Na2TiTeO6 (Fm-3m)

This crystal was modelled from K2TiTeO6 (Fm-3m) by replacing K by Na.

The geometry is from r2SCAN (VASP, 520 eV cutoff) under symmetry constraints. Values from the hybrid HSE06 (VASP) and PBEsol (VASP) follow a separate relaxation.

Computing times, on virtual CPUs of a shared Intel Xeon server
Method | k-points | One run
r2SCAN (VASP) | 5×5×5 | 86 s on 1 CPU
PBEsol (VASP) | 5×5×5 | 43 s on 1 CPU
mBJ (VASP) | 5×5×5 | 5.3 min on 1 CPU
mBEEF (VASP) | 5×5×5 | 1.9 min on 1 CPU
HSE06 (VASP) | 3×3×3 | 8.3 min on 2 CPUs
DD-r2SCANH (VASP) | 3×3×3 | 8.3 min on 2 CPUs
One run is the wall time to compute the 10-atom cell from scratch, at fixed geometry with those k-points, plus any analysis of its bands, orbitals and charges, which differs between methods. One run of DD-r2SCANH (VASP) leaves out the run for its permittivity. Semilocal runs correct the energies, forces and stresses of HSE06 (VASP) for a coarse k-mesh, and a single run's time leaves them out.

A machine-learned potential finds that this structure, once disturbed, distorts and gains at least 26 meV per atom. Spin-orbit coupling is left out of the properties listed below, though the crystal holds Te. Optical values are for the mean permittivity over polarisations, from direct transitions, broadened by 0.1 eV or more, and lack excitons, local fields and phonons. They have a k-mesh of their own (10×10×10), which can leave them a few per cent off. For HSE06 they come from its own bands, often on a coarser mesh. The onset of absorption is not the band gap. In tests on known crystals, it was typically 23% too low in PBEsol and 8% too low in r2SCAN, but 9% too high with the hybrid HSE06. In tests on transparent crystals, the index at 589 nm was typically 11% too high in PBEsol and 6% too high in r2SCAN, and 3 or 4% off with the hybrid HSE06. The HSE06 k-mesh is coarse, which can put its gap about 0.05 eV off.

The crystal is cubic (Fm-3m). Its primitive cell in POSCAR format:
Na2TiTeO6
1.0
0 3.8368 3.8368
3.8368 0 3.8368
3.8368 3.8368 0
O Na Ti Te
6 2 1 1
Direct
0.7472 0.2528 0.2528
0.2528 0.7472 0.7472
0.2528 0.7472 0.2528
0.7472 0.2528 0.7472
0.2528 0.2528 0.7472
0.7472 0.7472 0.2528
0.25 0.25 0.25
0.75 0.75 0.75
0 0 0
0.5 0.5 0.5

Property | r2SCAN | HSE06 | PBEsol
Band gap (eV) | 2.38 | 3.56 | 1.73
Formation energy (eV/atom) | −2.143 | −1.993 | −1.987
Volume per atom (Å³) | 11.30 | 11.19 | 11.40
Onset of strong absorption (10 per μm), in eV | 3.54 | 4.82 | 3.06
Reflectance at 589 nm (%) | 14.4 | 10.7 | 18.0
Refractive index at 589 nm | 2.22 | 1.97 | 2.47

In r2SCAN the gap is nearly direct; the valence edge is mainly O p; the conduction edge is mainly Ti d and Te s.

A sample of this composition has been made, with a cell that fits R-3 (Woodward et al., 1999).

At 0 K, PBEsol finds it unstable, with imaginary vibration at the zone centre (down to 146i cm⁻¹).